Relaxed structures: CsV2S2O

In CsV2S2O, every Cs atom was replaced by Na, K or Rb. Each began in the structure of CsV2S2O, and the atoms and the lattice relaxed within its symmetry.

CsV2S2O (P4/mmm), spin-polarized, relaxed in r2SCAN (our DFT code):
{"group": "P4/mmm", "cell": {"a": 3.967, "c": 7.581}, "sites": [["Cs", "1a", 0, 0, 0], ["O", "1b", 0, 0, 0.5], ["S", "2h", 0.5, 0.5, 0.2911], ["V", "2e", 0, 0.5, 0.5]]}

CsV2S2O (P4/mmm), spin-polarized, relaxed in PBEsol (our DFT code):
{"group": "P4/mmm", "cell": {"a": 3.889, "c": 7.398}, "sites": [["Cs", "1a", 0, 0, 0], ["O", "1b", 0, 0, 0.5], ["S", "2h", 0.5, 0.5, 0.2904], ["V", "2e", 0, 0.5, 0.5]]}

CsV2S2O (P4/mmm), spin-polarized, relaxed in r2SCAN+D3(BJ)-ATM (our DFT code):
{"group": "P4/mmm", "cell": {"a": 3.955, "c": 7.507}, "sites": [["Cs", "1a", 0, 0, 0], ["O", "1b", 0, 0, 0.5], ["S", "2h", 0.5, 0.5, 0.2894], ["V", "2e", 0, 0.5, 0.5]]}

CsV2S2O (P4/mmm), spin-polarized, relaxed in HSE06 (our DFT code):
{"group": "P4/mmm", "cell": {"a": 3.976, "c": 7.597}, "sites": [["Cs", "1a", 0, 0, 0], ["O", "1b", 0, 0, 0.5], ["S", "2h", 0.5, 0.5, 0.2916], ["V", "2e", 0, 0.5, 0.5]]}

CsV2S2O (P4/mmm), spin-polarized, relaxed in LDA (CP2K):
{"group": "P4/mmm", "cell": {"a": 3.853, "c": 7.288}, "sites": [["Cs", "1a", 0, 0, 0], ["O", "1b", 0, 0, 0.5], ["S", "2h", 0.5, 0.5, 0.2891], ["V", "2e", 0, 0.5, 0.5]]}

NaV2S2O (P4/mmm), spin-polarized, unstable to distortion according to a learned potential, relaxed in PBEsol (our DFT code):
{"group": "P4/mmm", "cell": {"a": 3.844, "c": 6.592}, "sites": [["Na", "1a", 0, 0, 0], ["O", "1b", 0, 0, 0.5], ["S", "2h", 0.5, 0.5, 0.2606], ["V", "2e", 0, 0.5, 0.5]]}

NaV2S2O (P4/mmm), spin-polarized, unstable to distortion according to a learned potential, relaxed in r2SCAN+D3(BJ)-ATM (our DFT code):
{"group": "P4/mmm", "cell": {"a": 3.892, "c": 6.662}, "sites": [["Na", "1a", 0, 0, 0], ["O", "1b", 0, 0, 0.5], ["S", "2h", 0.5, 0.5, 0.258], ["V", "2e", 0, 0.5, 0.5]]}

NaV2S2O (P4/mmm), spin-polarized, unstable to distortion according to a learned potential, relaxed in HSE06 (our DFT code):
{"group": "P4/mmm", "cell": {"a": 3.915, "c": 6.769}, "sites": [["Na", "1a", 0, 0, 0], ["O", "1b", 0, 0, 0.5], ["S", "2h", 0.5, 0.5, 0.2617], ["V", "2e", 0, 0.5, 0.5]]}

KV2S2O (P4/mmm), spin-polarized, relaxed in r2SCAN+D3(BJ)-ATM (our DFT code):
{"group": "P4/mmm", "cell": {"a": 3.922, "c": 6.932}, "sites": [["K", "1a", 0, 0, 0], ["O", "1b", 0, 0, 0.5], ["S", "2h", 0.5, 0.5, 0.2695], ["V", "2e", 0, 0.5, 0.5]]}

KV2S2O (P4/mmm), spin-polarized, relaxed in HSE06 (our DFT code):
{"group": "P4/mmm", "cell": {"a": 3.945, "c": 7.072}, "sites": [["K", "1a", 0, 0, 0], ["O", "1b", 0, 0, 0.5], ["S", "2h", 0.5, 0.5, 0.2739], ["V", "2e", 0, 0.5, 0.5]]}

RbV2S2O (P4/mmm), spin-polarized, relaxed in PBEsol (our DFT code):
{"group": "P4/mmm", "cell": {"a": 3.877, "c": 7.109}, "sites": [["O", "1b", 0, 0, 0.5], ["Rb", "1a", 0, 0, 0], ["S", "2h", 0.5, 0.5, 0.2806], ["V", "2e", 0, 0.5, 0.5]]}

RbV2S2O (P4/mmm), spin-polarized, relaxed in r2SCAN+D3(BJ)-ATM (our DFT code):
{"group": "P4/mmm", "cell": {"a": 3.937, "c": 7.161}, "sites": [["O", "1b", 0, 0, 0.5], ["Rb", "1a", 0, 0, 0], ["S", "2h", 0.5, 0.5, 0.2779], ["V", "2e", 0, 0.5, 0.5]]}

RbV2S2O (P4/mmm), spin-polarized, relaxed in HSE06 (our DFT code):
{"group": "P4/mmm", "cell": {"a": 3.959, "c": 7.288}, "sites": [["O", "1b", 0, 0, 0.5], ["Rb", "1a", 0, 0, 0], ["S", "2h", 0.5, 0.5, 0.2816], ["V", "2e", 0, 0.5, 0.5]]}

RbV2S2O (P4/mmm), spin-polarized, relaxed in LDA (CP2K):
{"group": "P4/mmm", "cell": {"a": 3.838, "c": 6.975}, "sites": [["O", "1b", 0, 0, 0.5], ["Rb", "1a", 0, 0, 0], ["S", "2h", 0.5, 0.5, 0.2782], ["V", "2e", 0, 0.5, 0.5]]}

RbV2S2O (P4/mmm), held on the lattice of CsV2S2O, spin-polarized, relaxed in r2SCAN (our DFT code):
{"group": "P4/mmm", "cell": {"a": 3.967, "c": 7.58}, "sites": [["O", "1b", 0, 0, 0.5], ["Rb", "1a", 0, 0, 0], ["S", "2h", 0.5, 0.5, 0.2882], ["V", "2e", 0, 0.5, 0.5]]}

RbV2S2O (P4/mmm), held on the lattice of CsV2S2O, spin-polarized, relaxed in PBEsol (our DFT code):
{"group": "P4/mmm", "cell": {"a": 3.889, "c": 7.398}, "sites": [["O", "1b", 0, 0, 0.5], ["Rb", "1a", 0, 0, 0], ["S", "2h", 0.5, 0.5, 0.2877], ["V", "2e", 0, 0.5, 0.5]]}

RbV2S2O (P4/mmm), held on the lattice of CsV2S2O, spin-polarized, relaxed in r2SCAN+D3(BJ)-ATM (our DFT code):
{"group": "P4/mmm", "cell": {"a": 3.955, "c": 7.506}, "sites": [["O", "1b", 0, 0, 0.5], ["Rb", "1a", 0, 0, 0], ["S", "2h", 0.5, 0.5, 0.2863], ["V", "2e", 0, 0.5, 0.5]]}

RbV2S2O (P4/mmm), held on the lattice of CsV2S2O, spin-polarized, relaxed in HSE06 (our DFT code):
{"group": "P4/mmm", "cell": {"a": 3.976, "c": 7.597}, "sites": [["O", "1b", 0, 0, 0.5], ["Rb", "1a", 0, 0, 0], ["S", "2h", 0.5, 0.5, 0.2891], ["V", "2e", 0, 0.5, 0.5]]}
